Relaxed structures: In5Ga2P6As

One point defect at a time was put into In5Ga2P6As: As-on-Ga antisite (next to 1 As and 3 P); In vacancy (site 1 of 5); P interstitial. The perfect cell has 42 atoms. Its lattice was held, and the atoms relaxed.

A neutral As-on-Ga antisite (next to 1 As and 3 P) in In5Ga2P6As (R3m), 42-atom cell, relaxed in PBEsol:
42
Lattice="-6.1341 -3.5415 0 6.1341 -3.5415 0 2.0447 1.1805 23.4435" pbc="T T T"
In -2.046 -3.548 0.07
In 2.05 -3.539 0.07
In 6.128 -3.539 0.07
P -4.09 -2.361 0.952
P -0.001 -2.362 0.952
P 4.089 -2.361 0.967
Ga -4.09 -2.361 3.306
Ga 0 -2.361 3.306
Ga 4.09 -2.361 3.316
P 0.002 -4.721 4.007
P -2.045 -1.182 4.002
P 2.043 -1.18 4.002
In -2.045 -1.182 6.55
In 2.043 -1.18 6.55
In 0.001 -4.721 6.556
P -2.047 -3.541 7.449
P 2.047 -3.54 7.449
P -0.001 -0.002 7.449
In -2.049 -3.539 9.983
In 2.051 -3.538 9.983
In 0 -0.006 9.983
P 2.037 -5.898 10.879
P 0 -2.37 10.879
P 4.098 -2.356 10.88
In -4.079 -2.366 13.41
In 4.08 -2.366 13.411
In 0 -2.349 13.41
As 0.001 -4.722 14.449
As -2.045 -1.18 14.411
As 2.045 -1.18 14.411
Ga -2.045 -1.181 16.849
Ga 2.045 -1.181 16.849
As 0.001 -4.722 16.946
P -2.199 -3.453 17.542
P 2.199 -3.453 17.544
P 0 -0.178 17.542
In -2.063 -3.531 20.081
In 2.062 -3.531 20.083
In 0 -0.021 20.081
P 2.03 -5.895 20.978
P -0.001 -2.377 20.978
P 4.104 -2.353 20.978

A neutral As-on-Ga antisite (next to 1 As and 3 P) in In5Ga2P6As (R3m), 42-atom cell, relaxed in r2SCAN:
42
Lattice="-6.1583 -3.5555 0 6.1583 -3.5555 0 2.0528 1.1852 23.551" pbc="T T T"
In -2.053 -3.562 0.068
In 2.058 -3.552 0.068
In 6.153 -3.553 0.068
P -4.106 -2.37 0.956
P 0 -2.371 0.956
P 4.106 -2.37 0.972
Ga -4.106 -2.37 3.315
Ga 0 -2.371 3.315
Ga 4.106 -2.37 3.325
P 0.002 -4.74 4.027
P -2.053 -1.187 4.023
P 2.052 -1.184 4.023
In 0.001 -4.74 6.588
In -2.053 -1.187 6.582
In 2.051 -1.185 6.582
P -2.055 -3.555 7.487
P 2.055 -3.554 7.487
P -0.001 -0.002 7.487
In -2.058 -3.553 10.034
In 2.058 -3.552 10.034
In 0 -0.006 10.034
P 2.045 -5.921 10.936
P 0 -2.38 10.936
P 4.114 -2.366 10.936
In -4.095 -2.377 13.479
In 0 -2.358 13.479
In 4.095 -2.376 13.48
As 0 -4.741 14.519
As -2.053 -1.185 14.476
As 2.053 -1.185 14.476
Ga -2.053 -1.185 16.919
Ga 2.053 -1.185 16.919
As 0 -4.741 17.016
P -2.221 -3.458 17.618
P 2.221 -3.458 17.62
P 0 -0.194 17.618
In -2.072 -3.544 20.169
In 2.073 -3.544 20.17
In 0 -0.023 20.169
P 2.037 -5.917 21.072
P 0 -2.388 21.072
P 4.121 -2.361 21.072

A neutral In vacancy (site 1 of 5) in In5Ga2P6As (R3m), 42-atom cell, spin-polarized, relaxed in PBEsol:
41
Lattice="-6.1341 -3.5415 0 6.1341 -3.5415 0 2.0447 1.1805 23.4435" pbc="T T T"
In -2.045 -3.536 0.129
In 2.05 -3.544 0.129
P -4.312 -2.49 0.827
P 4.311 -2.483 0.823
P 0.005 -2.108 0.823
Ga -4.109 -2.372 3.168
Ga 4.116 -2.373 3.167
Ga 0.003 -2.332 3.167
P 0.003 -4.709 3.922
P -2.051 -1.184 3.922
P 2.058 -1.185 3.922
In 0.001 -4.713 6.469
In -2.05 -1.184 6.469
In 2.053 -1.184 6.469
P -2.044 -3.541 7.405
P 2.046 -3.542 7.405
P 0.002 0.001 7.384
In -2.046 -3.54 9.943
In 2.045 -3.543 9.943
In 0.002 0.001 9.928
P -4.092 -2.362 10.87
P 0 -2.358 10.862
P 4.092 -2.362 10.862
In -4.091 -2.362 13.413
In 0 -2.359 13.4
In 4.091 -2.362 13.4
As -0.004 -4.718 14.465
As -2.042 -1.179 14.464
As 2.046 -1.186 14.465
Ga -0.002 -4.722 16.949
Ga -2.047 -1.182 16.948
Ga 2.044 -1.182 16.949
P 2.043 -3.553 17.637
P -2.056 -3.537 17.637
P 0.007 0.004 17.632
In 2.041 -3.66 20.242
In -2.149 -3.486 20.242
In 0.096 0.056 20.236
P -0.004 -2.362 21.004
P 4.086 -2.364 21.004
P -4.096 -2.365 21.392

A neutral In vacancy (site 1 of 5) in In5Ga2P6As (R3m), 42-atom cell, spin-polarized, relaxed in r2SCAN (doubtful):
41
Lattice="-6.1583 -3.5555 0 6.1583 -3.5555 0 2.0528 1.1852 23.551" pbc="T T T"
In 2.056 -3.565 0.123
In -2.059 -3.548 0.123
P -4.263 -2.461 0.87
P 4.261 -2.45 0.869
P 0.009 -2.196 0.869
Ga -4.133 -2.386 3.215
Ga 4.13 -2.386 3.215
Ga -0.001 -2.342 3.215
P -0.001 -4.732 3.968
P -2.061 -1.19 3.966
P 2.06 -1.19 3.968
In 0 -4.735 6.524
In -2.058 -1.188 6.523
In 2.058 -1.188 6.524
P 0.001 0 7.445
P -2.052 -3.555 7.457
P 2.054 -3.555 7.457
In -2.053 -3.554 10.003
In 2.054 -3.556 10.003
In 0.001 0.001 9.993
P -4.106 -2.37 10.928
P 0.002 -2.368 10.923
P 4.109 -2.37 10.923
In -4.107 -2.371 13.476
In -0.001 -2.37 13.469
In 4.105 -2.371 13.469
As -0.001 -4.738 14.517
As -2.049 -1.183 14.516
As 2.055 -1.187 14.517
Ga 0.001 -4.741 16.993
Ga -2.055 -1.187 16.993
Ga 2.053 -1.184 16.993
P -2.06 -3.551 17.686
P 2.053 -3.564 17.686
P 0.007 0.004 17.683
In 2.052 -3.618 20.297
In -2.108 -3.525 20.297
In 0.051 0.029 20.293
P 0.001 -2.37 21.102
P 4.106 -2.37 21.102
P -4.108 -2.372 21.307

A neutral P interstitial in In5Ga2P6As (R3m), 42-atom cell, relaxed in PBEsol:
43
Lattice="-6.1341 -3.5415 0 6.1341 -3.5415 0 2.0447 1.1805 23.4435" pbc="T T T"
In -0.03 -7.047 0.076
In -2.067 -3.521 0.12
In 2.032 -3.51 0.153
P 2.015 -5.886 0.979
P -0.027 -2.324 0.974
P 4.078 -2.334 1
Ga 2.009 -5.898 3.333
Ga -0.034 -2.343 3.33
Ga 4.065 -2.35 3.347
P -0.031 -4.71 4.006
P 4.054 -4.715 4.004
P 2.013 -1.173 4.008
In -0.046 -4.741 6.545
In 4.051 -4.741 6.542
In 2.002 -1.191 6.548
P -2.087 -3.556 7.435
P 2.001 -3.562 7.411
P 6.09 -3.56 7.439
In 1.98 -3.599 9.93
In -2.097 -3.573 9.964
In -0.046 -0.052 9.97
P 4.021 -2.409 10.802
P -4.145 -2.401 10.855
P -0.039 -2.418 10.858
In 3.975 -2.402 13.31
In 1.941 -5.949 13.386
In -0.055 -2.423 13.384
As -2.1 -1.216 14.34
As -0.133 -4.79 14.43
As 1.977 -1.218 14.417
P 1.671 -4.616 16.525
Ga -1.929 -1.334 16.769
Ga 2.015 -0.935 16.842
Ga 5.595 -1.531 16.93
P -2.127 -3.515 17.622
P -0.091 -0.185 17.613
P 2.622 -3.085 17.685
In 2.04 -3.448 20.135
In -2.087 -3.504 20.169
In 6.084 -3.519 20.154
P 1.996 -5.834 20.973
P -0.032 -2.334 21.028
P 4.081 -2.309 21.076
